Ti4SiC2As (P-6m2)

The starting structure is a calculated one from the Open Quantum Materials Database.

Method
Our DFT code relaxed the cell in r2SCAN, with our DFT code's soft PAW datasets, plane waves to 500 eV, Gaussian smearing of 0.1 eV. A copy was also relaxed with PBEsol (our DFT code).

Computing times, on virtual CPUs of a shared AMD EPYC server
Method | k-points | One run
r2SCAN (our DFT code) | 13×13×3 | 38 s on 1 CPU
PBEsol (our DFT code) | 13×13×3 | 18 s on 1 CPU
TPSS (VASP) | 13×13×3 | not given
HSE06 (our DFT code) | 11×11×3 | 46 s on 4 CPUs
One run is the wall time to compute the 8-atom cell from scratch, at fixed geometry with those k-points, plus any analysis of its bands, orbitals and charges, which differs between methods.

The formation energy's elemental references include diamond-cubic C. The resistivity is only the part that phonons cause in a perfect, ordered crystal, by the Boltzmann equation with harmonic phonons and no thermal expansion. In tests, half of 74 compounds measured 1.1 to 2 times r2SCAN's value, or 1.2 to 2.1 times PBEsol's, in part from their defects. A quarter measured more, carbides often several times as much, and a few about a third less than was computed. The mean over directions is the inverse of the mean conductivity, and is near a polycrystal's value.

Properties
Property | Method and value
Formation energy (eV/atom) | r2SCAN gives −0.964, PBEsol gives −0.935
Volume per atom (Å³) | r2SCAN gives 13.08, PBEsol gives 12.76
Resistivity from phonons at 300 K (mean over directions), in μΩ cm | r2SCAN gives 28.0, PBEsol gives 34.9
Bulk modulus (GPa) | PBEsol gives 179

It has no band gap in r2SCAN, and the states at the Fermi level are mainly Ti d. It has none in HSE06 either.

Stability
At 0 K, r2SCAN finds no imaginary vibration in a supercell of 400 atoms, though the machine-learned potential PET-MAD-S 1.6 finds it unstable, with imaginary vibration in a supercell of 32 atoms (down to 46i cm⁻¹).

Structure
Hexagonal, P-6m2 (No. 187), with a = 3.130 Å, c = 12.340 Å
C 2h (1/3, 2/3, 0.2551)
Si 1e (2/3, 1/3, 0)
Ti 2i (2/3, 1/3, 0.3481), 2g (0, 0, 0.1615)
As 1b (0, 0, 1/2)